Relaxed structures: Mn5Ga3Al2

In Mn5Ga3Al2, every Mn atom was replaced by Fe or Co. Each began in the structure of Mn5Ga3Al2, and the atoms and the lattice relaxed within its symmetry.

Mn5Ga3Al2 (C2/m), spin-polarized, relaxed in PBE:
{"group": "C2/m", "cell": {"a": 8.201, "b": 3.834, "c": 8.483, "beta": 92.59}, "sites": [["Al", "4i", 0.0996, 0.5, 0.801], ["Ga", "2a", 0, 0, 0], ["Ga", "4i", 0.1992, 0, 0.6023], ["Mn", "2d", 0, 0.5, 0.5], ["Mn", "4i", 0.1003, 0, 0.3002], ["Mn", "4i", 0.2001, 0.5, 0.1002]]}
